Crystal record: VWPt6 (P-6m2)

The starting structure is a calculated one from the Open Quantum Materials Database.

Method
r2SCAN: meta-GGA DFT (our DFT code), gave the structure
HSE06: hybrid DFT (our DFT code), relaxed for itself

Computing times, on virtual CPUs of a shared AMD EPYC server
Method | k-points | One run
r2SCAN (our DFT code) | 8×8×9 | 58 s on 1 CPU
mBEEF (VASP) | 8×8×9 | not given
SCAN (VASP) | 8×8×9 | not given
HSE06 (our DFT code) | 7×7×7 | 42 s on 8 CPUs
HISS+SOC (our DFT code) | 7×7×7 | 4 min on 16 CPUs
PBEsol+DMFT (w2dynamics) | 10×10×10 | not given
One run is the wall time to compute the 8-atom cell from scratch, at fixed geometry with those k-points, plus any analysis of its bands, orbitals and charges, which differs between methods. DMFT's k-points and times are for primitive cells, which can have fewer atoms, and one run covers its bands and all the iterations of its loop.

The resistivity is only the part that phonons cause in a perfect, ordered crystal, by the Boltzmann equation with harmonic phonons and no thermal expansion. In tests, half of 74 compounds measured 1.1 to 2 times r2SCAN's value, or 1.2 to 2.1 times PBEsol's, in part from their defects. A quarter measured more, carbides often several times as much, and a few about a third less than was computed. Spin-orbit coupling is left out, and can matter with Pt or W: in tests with Ta, W, Re, Ir and Pt, leaving it out put the resistivity 4 to 36% low. The mean over directions is the inverse of the mean conductivity, and is near a polycrystal's value. HSE06 tends to make a metal's bands too wide and its moments too large, so a GGA is often nearer to measurement. The density of states is a broadened average over interpolated bands, and can be 20% or more from the value at the Fermi level itself.

Structure
data_VWPt6
_symmetry_space_group_name_H-M 'P-6m2'
_symmetry_Int_Tables_number 187
_cell_length_a 5.493
_cell_length_b 5.493
_cell_length_c 4.586
_cell_angle_alpha 90
_cell_angle_beta 90
_cell_angle_gamma 120
loop_
_atom_site_label
_atom_site_fract_x
_atom_site_fract_y
_atom_site_fract_z
V1 0.6667 0.3333 0
W1 0 0 0.5
Pt1 0.1626 0.3251 0
Pt2 0.5043 0.0086 0.5

Properties
Volume per atom (Å³): r2SCAN gives 14.98, HSE06 gives 14.82
Resistivity from phonons at 300 K (mean over directions), in μΩ cm: r2SCAN gives 19.7
Density of states at E_F (states/eV per atom): r2SCAN gives 0.57, HSE06 gives 0.25

It has no band gap in r2SCAN, and the states at the Fermi level are mainly Pt d and V d. It has none in HSE06 or HISS+SOC either. Dynamical mean-field theory (PBEsol+DMFT in w2dynamics; U = 4.9 eV and J = 0.64 eV on V d) describes the paramagnet at 600 K. Such results depend on U and J. The paramagnet is a Fermi liquid. It has a mass enhancement of 1.3 and no large unscreened d moment.

Stability
At 0 K, r2SCAN finds no imaginary vibration in a supercell of 96 atoms.